Relaxed structures: Mg3ScAg4

In Mg3ScAg4, every Mg atom was replaced by Zn, Cd or La. Each began in the structure of Mg3ScAg4, and the atoms and the lattice relaxed within its symmetry.

ScCd3Ag4 (Im-3m), unstable to distortion according to a learned potential, relaxed in PBE (Quantum ESPRESSO):
{"group": "Im-3m", "cell": {"a": 6.804}, "sites": [["Ag", "8c", 0.25, 0.25, 0.25], ["Cd", "6b", 0, 0, 0.5], ["Sc", "2a", 0, 0, 0]]}

ScCd3Ag4 (Im-3m), held on the lattice of Mg3ScAg4, relaxed in PBE (Quantum ESPRESSO):
{"group": "Im-3m", "cell": {"a": 6.742}, "sites": [["Ag", "8c", 0.25, 0.25, 0.25], ["Cd", "6b", 0, 0, 0.5], ["Sc", "2a", 0, 0, 0]]}
